Relaxed structures: CsAgF2

In CsAgF2, every Ag atom was replaced by Na, K, Cu or Au. Each began in the structure of CsAgF2, and the atoms and the lattice relaxed within its symmetry.

CsAgF2 (R-3m), unstable to distortion according to a learned potential, relaxed in LDA (VASP):
{"group": "R-3m", "cell": {"a": 3.838, "c": 16.642}, "sites": [["Ag", "3a", 0, 0, 0], ["Cs", "3b", 0, 0, 0.5], ["F", "6c", 0, 0, 0.2737]]}

CsAgF2 (R-3m), unstable to distortion according to a learned potential, relaxed in revPBE (SIESTA):
{"group": "R-3m", "cell": {"a": 3.972, "c": 18.866}, "sites": [["Ag", "3a", 0, 0, 0], ["Cs", "3b", 0, 0, 0.5], ["F", "6c", 0, 0, 0.2659]]}

CsNaF2 (R-3m), relaxed in LDA (VASP):
{"group": "R-3m", "cell": {"a": 3.619, "c": 18.443}, "sites": [["Cs", "3b", 0, 0, 0.5], ["F", "6c", 0, 0, 0.2703], ["Na", "3a", 0, 0, 0]]}

CsNaF2 (R-3m), relaxed in revPBE (SIESTA):
{"group": "R-3m", "cell": {"a": 3.863, "c": 19.476}, "sites": [["Cs", "3b", 0, 0, 0.5], ["F", "6c", 0, 0, 0.2668], ["Na", "3a", 0, 0, 0]]}

CsKF2 (R-3m), relaxed in PBE (GPAW):
{"group": "R-3m", "cell": {"a": 4.067, "c": 20.132}, "sites": [["Cs", "3b", 0, 0, 0.5], ["F", "6c", 0, 0, 0.2592], ["K", "3a", 0, 0, 0]]}

CsKF2 (R-3m), relaxed in LDA (VASP):
{"group": "R-3m", "cell": {"a": 3.864, "c": 19.224}, "sites": [["Cs", "3b", 0, 0, 0.5], ["F", "6c", 0, 0, 0.2604], ["K", "3a", 0, 0, 0]]}

CsKF2 (R-3m), relaxed in revPBE (SIESTA):
{"group": "R-3m", "cell": {"a": 4.106, "c": 20.289}, "sites": [["Cs", "3b", 0, 0, 0.5], ["F", "6c", 0, 0, 0.2582], ["K", "3a", 0, 0, 0]]}

CsCuF2 (R-3m), unstable to distortion according to a learned potential, relaxed in LDA (VASP):
{"group": "R-3m", "cell": {"a": 3.605, "c": 16.66}, "sites": [["Cs", "3b", 0, 0, 0.5], ["Cu", "3a", 0, 0, 0], ["F", "6c", 0, 0, 0.2818]]}

CsCuF2 (R-3m), unstable to distortion according to a learned potential, relaxed in revPBE (SIESTA):
{"group": "R-3m", "cell": {"a": 3.811, "c": 17.825}, "sites": [["Cs", "3b", 0, 0, 0.5], ["Cu", "3a", 0, 0, 0], ["F", "6c", 0, 0, 0.2762]]}

CsAuF2 (R-3m), unstable to distortion according to a learned potential, relaxed in LDA (VASP) (doubtful: it relaxed to a cell whose proportions differ from the given one's by over 8%):
{"group": "R-3m", "cell": {"a": 3.998, "c": 15.456}, "sites": [["Au", "3a", 0, 0, 0], ["Cs", "3b", 0, 0, 0.5], ["F", "6c", 0, 0, 0.2791]]}

CsAuF2 (R-3m), unstable to distortion according to a learned potential, relaxed in revPBE (SIESTA):
{"group": "R-3m", "cell": {"a": 4.107, "c": 17.537}, "sites": [["Au", "3a", 0, 0, 0], ["Cs", "3b", 0, 0, 0.5], ["F", "6c", 0, 0, 0.2699]]}

CsKF2 (R-3m), held on the lattice of CsAgF2, relaxed in PBE (GPAW):
{"group": "R-3m", "cell": {"a": 3.974, "c": 18.331}, "sites": [["Cs", "3b", 0, 0, 0.5], ["F", "6c", 0, 0, 0.2616], ["K", "3a", 0, 0, 0]]}

CsKF2 (R-3m), held on the lattice of CsAgF2, relaxed in LDA (VASP):
{"group": "R-3m", "cell": {"a": 3.838, "c": 16.654}, "sites": [["Cs", "3b", 0, 0, 0.5], ["F", "6c", 0, 0, 0.2644], ["K", "3a", 0, 0, 0]]}

CsKF2 (R-3m), held on the lattice of CsAgF2, relaxed in revPBE (SIESTA):
{"group": "R-3m", "cell": {"a": 3.972, "c": 18.869}, "sites": [["Cs", "3b", 0, 0, 0.5], ["F", "6c", 0, 0, 0.2601], ["K", "3a", 0, 0, 0]]}
